Crystal record: Ni2V2Se3S3 (Pm)

This crystal was derived from CoVS3 (P21/m) by making a 1 + 1 superlattice of S and Se (010) planes (on the ordered crystal's own axes), then replacing Co by Ni.

Method
The geometry is from r2SCAN (VASP, 500 eV cutoff) under symmetry constraints. Values from PBEsol (VASP) follow a separate relaxation.

Computing times, on virtual CPUs of a shared Intel Xeon server
Method | k-points | One run
r2SCAN (VASP) | 10×5×4 | not given
r2SCAN (GPAW) | 10×5×4 | 5.6 min on 8 CPUs
PBEsol (VASP) | 10×5×4 | not given
HSE06 (VASP) | 5×3×2 | not given
PBEsol+DMFT (w2dynamics) | 10×6×4 | not given
One run is the wall time to compute the 10-atom cell from scratch, at fixed geometry with those k-points, plus any analysis of its bands, orbitals and charges, which differs between methods. DMFT's k-points and times are for primitive cells, which can have fewer atoms, and one run covers its bands and all the iterations of its loop.

The properties listed below are for a state with no moment on Ni. The formation energy's elemental references include the S8 molecule. The density of states is a broadened average over interpolated bands, and can be 20% or more from the value at the Fermi level itself.

Structure
data_Ni2V2Se3S3
_symmetry_space_group_name_H-M 'Pm'
_symmetry_Int_Tables_number 6
_cell_length_a 6.224
_cell_length_b 3.347
_cell_length_c 8.341
_cell_angle_alpha 90
_cell_angle_beta 106.48
_cell_angle_gamma 90
loop_
_atom_site_label
_atom_site_fract_x
_atom_site_fract_y
_atom_site_fract_z
Se1 0.7102 0 0.0031
S1 0.2298 0.5 0.0081
Se2 0.9866 0 0.665
S2 0.0431 0.5 0.3479
Se3 0.5276 0 0.321
S3 0.5037 0.5 0.6534
V1 0.0997 0 0.1518
V2 0.8633 0.5 0.85
Ni1 0.3017 0 0.5089
Ni2 0.7342 0.5 0.4908

Properties
Formation energy (eV/atom): r2SCAN gives −0.668, PBEsol gives −0.647
Volume per atom (Å³): r2SCAN gives 16.66, PBEsol gives 15.82
Density of states at E_F (states/eV per atom): r2SCAN gives 0.58, PBEsol gives 0.60

It has no band gap in r2SCAN, and the states at the Fermi level are mainly V d and Ni d. The machine-learned potential MACE-MPA-0 has no result, as it relaxes the crystal to another structure. Dynamical mean-field theory (PBEsol+DMFT in w2dynamics; U = 8.5 eV and J = 0.93 eV on Ni d; U = 4.9 eV and J = 0.64 eV on V d; a static U of 3 eV on S p and 3 eV on Se p) describes the paramagnet at 600 K. Such results depend on U and J, and some true Mott insulators stay metals. The paramagnet is a Fermi liquid. It has a mass enhancement of 1.4 and no large unscreened d moment.